Relaxed structures: Sc2SSe2

Biaxial strain was applied to Sc2SSe2 in the (001) plane. Positive strain is tensile. Indices refer to the conventional cell of the ordered crystal (Immm). The atoms and the rest of the lattice relaxed, so that the only stress is the imposed one.

Sc2SSe2 (Immm), relaxed in PBEsol (Quantum ESPRESSO):
{"group": "Immm", "cell": {"a": 3.68, "b": 5.343, "c": 11.286}, "sites": [["S", "2b", 0, 0.5, 0.5], ["Sc", "4i", 0, 0, 0.1585], ["Se", "4j", 0, 0.5, 0.1717]]}

Sc2SSe2 (Immm), relaxed in MS0 (VASP):
{"group": "Immm", "cell": {"a": 3.752, "b": 5.41, "c": 11.7}, "sites": [["S", "2b", 0, 0.5, 0.5], ["Sc", "4i", 0, 0, 0.155], ["Se", "4j", 0, 0.5, 0.1803]]}

Sc2SSe2 (Immm), -1.5% biaxial strain in the (001) plane, relaxed in r2SCAN (VASP):
{"group": "Immm", "cell": {"a": 3.681, "b": 5.322, "c": 11.64}, "sites": [["S", "2b", 0, 0.5, 0.5], ["Sc", "4i", 0, 0, 0.1563], ["Se", "4j", 0, 0.5, 0.1767]]}

Sc2SSe2 (Immm), -1.5% biaxial strain in the (001) plane, relaxed in PBEsol (Quantum ESPRESSO):
{"group": "Immm", "cell": {"a": 3.625, "b": 5.263, "c": 11.397}, "sites": [["S", "2b", 0, 0.5, 0.5], ["Sc", "4i", 0, 0, 0.1579], ["Se", "4j", 0, 0.5, 0.1719]]}

Sc2SSe2 (Immm), -1.5% biaxial strain in the (001) plane, relaxed in MS0 (VASP):
{"group": "Immm", "cell": {"a": 3.696, "b": 5.329, "c": 11.82}, "sites": [["S", "2b", 0, 0.5, 0.5], ["Sc", "4i", 0, 0, 0.1542], ["Se", "4j", 0, 0.5, 0.1808]]}

Sc2SSe2 (Immm), +1.5% biaxial strain in the (001) plane, relaxed in r2SCAN (VASP):
{"group": "Immm", "cell": {"a": 3.794, "b": 5.484, "c": 11.421}, "sites": [["S", "2b", 0, 0.5, 0.5], ["Sc", "4i", 0, 0, 0.1579], ["Se", "4j", 0, 0.5, 0.1763]]}

Sc2SSe2 (Immm), +1.5% biaxial strain in the (001) plane, relaxed in PBEsol (Quantum ESPRESSO):
{"group": "Immm", "cell": {"a": 3.735, "b": 5.423, "c": 11.184}, "sites": [["S", "2b", 0, 0.5, 0.5], ["Sc", "4i", 0, 0, 0.1591], ["Se", "4j", 0, 0.5, 0.1718]]}

Sc2SSe2 (Immm), +1.5% biaxial strain in the (001) plane, relaxed in MS0 (VASP):
{"group": "Immm", "cell": {"a": 3.808, "b": 5.491, "c": 11.557}, "sites": [["S", "2b", 0, 0.5, 0.5], ["Sc", "4i", 0, 0, 0.1564], ["Se", "4j", 0, 0.5, 0.1792]]}

Sc2SSe2 (Immm), +3% biaxial strain in the (001) plane, relaxed in r2SCAN (VASP):
{"group": "Immm", "cell": {"a": 3.85, "b": 5.565, "c": 11.328}, "sites": [["S", "2b", 0, 0.5, 0.5], ["Sc", "4i", 0, 0, 0.1586], ["Se", "4j", 0, 0.5, 0.1764]]}

Sc2SSe2 (Immm), +3% biaxial strain in the (001) plane, relaxed in PBEsol (Quantum ESPRESSO):
{"group": "Immm", "cell": {"a": 3.79, "b": 5.503, "c": 11.091}, "sites": [["S", "2b", 0, 0.5, 0.5], ["Sc", "4i", 0, 0, 0.1597], ["Se", "4j", 0, 0.5, 0.1719]]}

Sc2SSe2 (Immm), +3% biaxial strain in the (001) plane, relaxed in MS0 (VASP):
{"group": "Immm", "cell": {"a": 3.865, "b": 5.573, "c": 11.461}, "sites": [["S", "2b", 0, 0.5, 0.5], ["Sc", "4i", 0, 0, 0.1572], ["Se", "4j", 0, 0.5, 0.1791]]}

Sc2SSe2 (Immm), +3% biaxial strain in the (001) plane, other dimensions held, relaxed in r2SCAN (VASP):
{"group": "Immm", "cell": {"a": 3.85, "b": 5.565, "c": 11.525}, "sites": [["S", "2b", 0, 0.5, 0.5], ["Sc", "4i", 0, 0, 0.1574], ["Se", "4j", 0, 0.5, 0.1796]]}

Sc2SSe2 (Immm), +3% biaxial strain in the (001) plane, other dimensions held, relaxed in PBEsol (Quantum ESPRESSO):
{"group": "Immm", "cell": {"a": 3.79, "b": 5.503, "c": 11.286}, "sites": [["S", "2b", 0, 0.5, 0.5], ["Sc", "4i", 0, 0, 0.1584], ["Se", "4j", 0, 0.5, 0.1754]]}

Sc2SSe2 (Immm), +3% biaxial strain in the (001) plane, other dimensions held, relaxed in MS0 (VASP):
{"group": "Immm", "cell": {"a": 3.865, "b": 5.573, "c": 11.7}, "sites": [["S", "2b", 0, 0.5, 0.5], ["Sc", "4i", 0, 0, 0.1556], ["Se", "4j", 0, 0.5, 0.1831]]}
